Nb4Co3 (P6/mmm)

This crystal was derived from Nb4Cu3 (P6/mmm) by replacing Cu by Au, then replacing Au by Co.

The geometry is from r2SCAN (our DFT code, 500 eV cutoff) under symmetry constraints. Single-point runs followed with RPA@r2SCAN (VASP). Values from the hybrid HSE06 (our DFT code) and PBEsol (our DFT code) follow a separate relaxation.

Computing times, on virtual CPUs of a shared AMD EPYC server
Method | k-points | One run
r2SCAN (our DFT code) | 9×9×8 | 37 s on 1 CPU
PBEsol (our DFT code) | 9×9×8 | 33 s on 1 CPU
r2SCAN+rVV10 (our DFT code) | 9×9×8 | 25 s on 1 CPU
HSE06 (our DFT code) | 7×7×7 | 77 s on 6 CPUs
RPA@r2SCAN (VASP) | n/a | not given
One run is the wall time to compute the 7-atom cell from scratch, at fixed geometry with those k-points, plus any analysis of its bands, orbitals and charges, which differs between methods. The RPA's time for a cell covers about twenty starts of its program, on the primitive cell and several k-meshes, which count as one run.

The properties listed below are for a state with no moment on Co. The RPA's numerical error is about 5 meV per atom in a crystal with a clear gap and 15 in one without, or at times three times that, so it doesn't resolve smaller differences. Its formation energies count from magnetic elements whose own energies can be 0.1 to 0.2 eV per atom off. HSE06 tends to make a metal's bands too wide and its moments too large, so a GGA is often nearer to measurement. The density of states is a broadened average over interpolated bands, and can be 20% or more from the value at the Fermi level itself.

Hexagonal, P6/mmm (No. 191), with a = 4.890 Å, c = 4.872 Å
Co 3g (0, 1/2, 1/2)
Nb 2c (1/3, 2/3, 0), 2e (0, 0, 0.253)

Property | Method and value
Formation energy (eV/atom) | r2SCAN gives −0.047, HSE06 gives 0.170, PBEsol gives −0.169, RPA@r2SCAN gives −0.116
Volume per atom (Å³) | r2SCAN gives 14.41, HSE06 gives 14.21, PBEsol gives 14.14
Bulk modulus (GPa) | r2SCAN gives 220, HSE06 gives 229, PBEsol gives 226
Density of states at E_F (states/eV per atom) | r2SCAN gives 0.91, HSE06 gives 0.60, PBEsol gives 0.96
Shear modulus (GPa) | r2SCAN gives 114, HSE06 gives 122, PBEsol gives 115
Debye temperature from elasticity (K) | r2SCAN gives 484, HSE06 gives 499, PBEsol gives 485
Highest phonon at Γ (cm⁻¹) | PBEsol gives 369

It has no band gap in r2SCAN, and the states at the Fermi level are mainly Nb d and Co d. It has none in HSE06 either.

At 0 K, PBEsol finds no imaginary vibration at the zone centre, though HSE06 finds it unstable, with imaginary vibration at the zone centre (down to 59i cm⁻¹).